Tetragonal BaLiN from first principles

BaLiN was modelled from BaHN (I4mm) by replacing H by Li.

We optimised the atoms and lattice with plane-wave PBEsol in Quantum ESPRESSO, keeping the symmetry. For comparison we relaxed it with the hybrid HSE06 (VASP), the machine-learned potential SevenNet-l3i5 and OFR2 (VASP).

Computing times, on virtual CPUs of a shared Intel Xeon server
Method | k-points | One run
PBEsol (Quantum ESPRESSO) | 8×8×8 | 47 s on 1 CPU
OFR2 (VASP) | 8×8×8 | not given
r2SCAN (Quantum ESPRESSO) | 8×8×8 | 5.6 min on 1 CPU
revM11 (VASP) | 4×4×4 | not given
HSE06 (VASP) | 4×4×4 | not given
RPA@r2SCAN (VASP) | n/a | not given
SevenNet-l3i5 | n/a | under 1 s on 1 CPU
One run is the wall time to compute the 3-atom cell from scratch, at fixed geometry with those k-points, plus any analysis of its bands, orbitals and charges, which differs between methods. Semilocal runs correct the energies, forces and stresses of HSE06 (VASP) for a coarse k-mesh, and a single run's time leaves them out. The RPA's time for a cell covers about twenty starts of its program, on the primitive cell and several k-meshes, which count as one run.

A machine-learned potential finds that this structure, once disturbed, distorts and gains at least 393 meV per atom. OFR2 is an orbital-free form of r2SCAN, made for metals, which takes the density's Laplacian in place of the kinetic energy density. OFR2 typically makes a semiconductor's gap 1.0 eV too narrow. The HSE06 k-mesh is coarse, which can put its gap about 0.05 eV off.

{"space_group": "I4mm (No. 107)", "abc_angstrom": [3.997, 3.997, 7.009], "angles": [90, 90, 90], "sites": [["Li", "2a", 0, 0, 0.6204], ["N", "2a", 0, 0, 0.3552], ["Ba", "2a", 0, 0, 0.9889]]}

Property | PBEsol | HSE06 | SevenNet-l3i5 | OFR2
Band gap (eV) | 0.76 | 1.47 | n/a | 0.91
Formation energy (eV/atom) | 0.002 | 0.107 | 0.104 | −0.038
Volume per atom (Å³) | 18.66 | 19.18 | 20.26 | 18.71
Harmonic-mean electron mass (m_e) | 0.254 | 0.269 | n/a | 0.273
Harmonic-mean hole mass (m_e) | 0.70 | 0.75 | n/a | 0.75
Highest TO phonon at Γ (cm⁻¹) | 618 | n/a | 546 | n/a

In PBEsol the gap is indirect; the valence edge is mainly N p; the conduction edge is mainly Ba s, Li s and N s. revM11 typically makes a semiconductor's gap 4.3 eV too wide. The hybrid revM11 in the program VASP disagrees on the band gap, giving 6.22 eV.

At 0 K, PBEsol finds it unstable, with imaginary vibration at the zone centre (down to 172i cm⁻¹). The RPA's numerical error is about 5 meV per atom in a crystal with a clear gap and 15 in one without, or at times three times that, so it doesn't resolve smaller differences. In RPA@r2SCAN (VASP), at the PBEsol geometry and so with some strain energy, this crystal's formation energy from the elements is 0.019 eV/atom.